MoCo2IrSi5 (Cm)

This crystal was built from MoCo2NiSi5 (Cm; itself made from CoSi2 by substitution) by replacing Ni by Ir.

How was it computed?
r2SCAN: meta-GGA DFT (VASP), gave the structure
PBEsol: plane-wave DFT (VASP), relaxed for itself
RPA@r2SCAN: random-phase approximation (VASP), at the r2SCAN geometry

Computing times, on virtual CPUs of a shared Intel Xeon server
Method | k-points | One run
r2SCAN (VASP) | 9×9×6 | 4.9 min on 16 CPUs
PBEsol (VASP) | 9×9×6 | 3 min on 2 CPUs
RPA@r2SCAN (VASP) | n/a | 3.9 h on 16 CPUs
One run is the wall time to compute the 9-atom cell from scratch, at fixed geometry with those k-points, plus any analysis of its bands, orbitals and charges, which differs between methods. The RPA's time for a cell covers about twenty starts of its program, on the primitive cell and several k-meshes, which count as one run.

The properties listed below are for a state with no moment on Co. The RPA's numerical error is about 5 meV per atom in a crystal with a clear gap and 15 in one without, or at times three times that, so it doesn't resolve smaller differences. Its formation energies count from magnetic elements whose own energies can be 0.1 to 0.2 eV per atom off. The density of states is a broadened average over interpolated bands, and can be 20% or more from the value at the Fermi level itself.

Where are the atoms?
The crystal is monoclinic, Cm (No. 8), with a = 13.026 Å, b = 3.785 Å, c = 5.591 Å, β = 114.2°. Its sites are Si 2a (0.5080, 0, 0.260), 2a (0.8309, 0, 0.049), 2a (0.8307, 0, 0.606), 2a (0.1598, 0, 0.410), 2a (0.1668, 0, 0.914); Co 2a (0.0016, 0, 0.002), 2a (0.6653, 0, 0.667); Ir 2a (0.3322, 0, 0.330); Mo 2a (0.5047, 0, 0.762).

What does the calculation predict?
Formation energy (eV/atom): r2SCAN gives −0.402, PBEsol gives −0.498, RPA@r2SCAN gives −0.305
Volume per atom (Å³): r2SCAN gives 13.97, PBEsol gives 13.89
Density of states at E_F (states/eV per atom): r2SCAN gives 0.30, PBEsol gives 0.34

It has no band gap in r2SCAN, and the states at the Fermi level are mainly Co d and Mo d.

What is known of its stability?
At 0 K, the machine-learned potential MACE-MPA-0 finds no imaginary vibration in a supercell of 72 atoms.